Ta2AuMg (Pmmm)

This crystal was derived from Ta2AuAg (Pmmm; itself made from TaAu by substitution) by replacing Ag by Mg.

Structure relaxed by PBE in the program VASP. Relaxed separately: the machine-learned potential MACE-MPA-0.

Computing times, on virtual CPUs of a shared server
Method | k-points | One run
PBE (VASP) | 14×9×7 | 75 s on 1 CPU
MACE-MPA-0 | n/a | under 1 s on 1 CPU
One run is the wall time to compute the 4-atom cell from scratch, at fixed geometry with those k-points, plus any analysis of its bands, orbitals and charges, which differs between methods.

A machine-learned potential finds that this structure, once disturbed, distorts and gains at least 135 meV per atom. The density of states is a broadened average over interpolated bands, and can be 20% or more from the value at the Fermi level itself. The Fermi velocity is from interpolated bands, which at times puts it 10 to 20% too low.

Formation energy (eV/atom): PBE gives 0.143, MACE-MPA-0 gives 0.130
Volume per atom (Å³): PBE gives 18.00, MACE-MPA-0 gives 17.82
Density of states at E_F (states/eV per atom): PBE gives 0.93
Mean Fermi velocity (10⁵ m/s): PBE gives 3.3

It has no band gap in PBE, and the states at the Fermi level are mainly Ta d.

At 0 K, MACE-MPA-0 finds almost no stiffness against one strain. In PBE it is unstable against its elements.

The crystal is orthorhombic (Pmmm). Its primitive cell in fractional coordinates:
a, b, c = 2.95, 4.329, 5.638 Å; α, β, γ = 90°, 90°, 90°
Mg 0 0 0.5
Ta 0.5 0.5 0.2517
Ta 0.5 0.5 0.7483
Au 0 0 0